Relaxed structures: MgAu2ZnAl

Films of MgAu2ZnAl with (11-20) faces were cut to different thicknesses. Each has the bulk's composition, and bare surfaces. The in-plane lattice was held at the bulk's, and all atoms relaxed.

MgAu2ZnAl (P3m1), relaxed in PBEsol (VASP):
{"group": "P3m1", "cell": {"a": 4.447, "c": 5.194}, "sites": [["Al", "1c", "2/3", "1/3", 0.3612], ["Au", "1b", "1/3", "2/3", 0.1798], ["Au", "1c", "2/3", "1/3", 0.8438], ["Mg", "1a", 0, 0, 0.9942], ["Zn", "1b", "1/3", "2/3", 0.6646]]}

The (11-20) surface of MgAu2ZnAl (P3m1), 4.4 Å film, relaxed in r2SCAN (VASP):
10
Lattice="5.2252 0 0 0 7.713 0 0 0 15.2235" pbc="T T F"
Mg 0.08 3.828 6.393
Au 0.772 6.471 6.402
Au 4.313 1.242 6.615
Zn 1.747 1.221 6.657
Al 3.311 6.522 6.67
Al 3.311 2.665 8.553
Zn 1.747 5.077 8.566
Au 4.313 5.099 8.608
Au 0.772 2.614 8.821
Mg 0.08 7.684 8.831

The (11-20) surface of MgAu2ZnAl (P3m1), 4.4 Å film, relaxed in PBEsol (VASP):
10
Lattice="5.194 0 0 0 7.7024 0 0 0 15.2235" pbc="T T F"
Mg 0.101 3.818 6.358
Au 0.74 6.475 6.425
Au 4.3 1.23 6.631
Zn 1.745 1.215 6.663
Al 3.275 6.518 6.673
Al 3.275 2.667 8.551
Zn 1.745 5.066 8.56
Au 4.3 5.081 8.592
Au 0.74 2.624 8.799
Mg 0.101 7.669 8.866

The (11-20) surface of MgAu2ZnAl (P3m1), 6.7 Å film, relaxed in r2SCAN (VASP):
15
Lattice="5.2252 0 0 0 7.713 0 0 0 17.447" pbc="T T F"
Mg 5.217 3.845 6.358
Au 0.781 6.423 6.449
Zn 1.76 1.223 6.577
Au 4.32 1.26 6.639
Al 3.318 6.526 6.627
Al 3.361 2.542 8.724
Au 0.85 2.674 8.724
Au 4.254 5.095 8.724
Zn 1.726 5.162 8.724
Mg 0.136 7.675 8.724
Au 4.32 1.26 10.808
Al 3.318 6.526 10.82
Zn 1.76 1.223 10.87
Au 0.781 6.423 10.998
Mg 5.217 3.845 11.089

The (11-20) surface of MgAu2ZnAl (P3m1), 6.7 Å film, relaxed in PBEsol (VASP):
15
Lattice="5.194 0 0 0 7.7024 0 0 0 17.447" pbc="T T F"
Mg 0.002 3.838 6.346
Au 0.756 6.423 6.445
Zn 1.754 1.231 6.572
Au 4.303 1.251 6.643
Al 3.285 6.518 6.648
Al 3.326 2.531 8.724
Au 0.816 2.672 8.724
Zn 1.714 5.148 8.724
Au 4.239 5.085 8.724
Mg 0.187 7.663 8.724
Au 4.303 1.251 10.804
Al 3.285 6.518 10.799
Zn 1.754 1.231 10.875
Au 0.756 6.423 11.002
Mg 0.002 3.838 11.101

The (11-20) surface of MgAu2ZnAl (P3m1), 8.9 Å film, relaxed in r2SCAN (VASP):
20
Lattice="5.2252 0 0 0 7.713 0 0 0 19.6705" pbc="T T F"
Mg 5.16 3.875 6.378
Au 0.761 6.434 6.478
Zn 1.792 1.17 6.586
Au 4.342 1.247 6.639
Al 3.317 6.531 6.608
Au 0.875 2.604 8.667
Al 3.377 2.582 8.701
Zn 1.719 5.155 8.682
Au 4.241 5.137 8.766
Mg 0.085 7.686 8.775
Au 4.241 1.28 10.905
Mg 0.085 3.83 10.896
Zn 1.719 1.299 10.989
Al 3.377 6.438 10.969
Au 0.875 6.461 11.003
Au 4.342 5.103 13.032
Al 3.317 2.675 13.063
Zn 1.792 5.027 13.085
Au 0.761 2.578 13.193
Mg 5.16 0.018 13.292

The (11-20) surface of MgAu2ZnAl (P3m1), 8.9 Å film, relaxed in PBEsol (VASP):
20
Lattice="5.194 0 0 0 7.7024 0 0 0 19.6705" pbc="T T F"
Mg 5.138 3.865 6.359
Au 0.737 6.434 6.468
Zn 1.778 1.182 6.58
Au 4.318 1.236 6.638
Al 3.284 6.521 6.624
Au 0.844 2.608 8.657
Al 3.345 2.569 8.712
Zn 1.712 5.148 8.668
Au 4.23 5.126 8.768
Mg 0.13 7.675 8.773
Au 4.23 1.275 10.902
Mg 0.13 3.824 10.898
Zn 1.712 1.296 11.002
Al 3.345 6.42 10.958
Au 0.844 6.459 11.014
Al 3.284 2.669 13.046
Au 4.318 5.088 13.032
Zn 1.778 5.033 13.09
Au 0.737 2.583 13.202
Mg 5.138 0.013 13.311
